Relaxed structures: Th3Au4

In Th3Au4, every Th atom was replaced by Y, Zr, La or Hf. Each began in the structure of Th3Au4, and the atoms and the lattice relaxed within its symmetry.

Zr3Au4 (R-3), relaxed in PBEsol:
{"group": "R-3", "cell": {"a": 12.747, "c": 5.697}, "sites": [["Au", "3a", 0, 0, 0], ["Au", "3b", 0, 0, 0.5], ["Au", "18f", 0.0546, 0.2712, 0.7118], ["Zr", "18f", 0.0479, 0.2186, 0.2243]]}

La3Au4 (R-3), relaxed in PBEsol:
{"group": "R-3", "cell": {"a": 13.939, "c": 6.156}, "sites": [["Au", "3a", 0, 0, 0], ["Au", "3b", 0, 0, 0.5], ["Au", "18f", 0.0569, 0.4474, 0.3832], ["La", "18f", 0.0442, 0.2125, 0.2332]]}

Hf3Au4 (R-3), unstable to distortion according to a learned potential, relaxed in PBEsol:
{"group": "R-3", "cell": {"a": 12.661, "c": 5.668}, "sites": [["Au", "3a", 0, 0, 0], ["Au", "3b", 0, 0, 0.5], ["Au", "18f", 0.0546, 0.2695, "17/24"], ["Hf", "18f", 0.0481, 0.2199, 0.2189]]}

Hf3Au4 (R-3), held on the lattice of Th3Au4, relaxed in r2SCAN:
{"group": "R-3", "cell": {"a": 13.802, "c": 6.288}, "sites": [["Au", "3a", 0, 0, 0], ["Au", "3b", 0, 0, 0.5], ["Au", "18f", 0.0352, 0.4654, 0.2932], ["Hf", "18f", 0.0287, 0.2103, 0.2054]]}

Hf3Au4 (R-3), held on the lattice of Th3Au4, relaxed in PBEsol:
{"group": "R-3", "cell": {"a": 13.691, "c": 6.164}, "sites": [["Au", "3a", 0, 0, 0], ["Au", "3b", 0, 0, 0.5], ["Au", "18f", 0.0405, 0.4612, 0.3058], ["Hf", "18f", 0.0339, 0.2146, 0.2013]]}
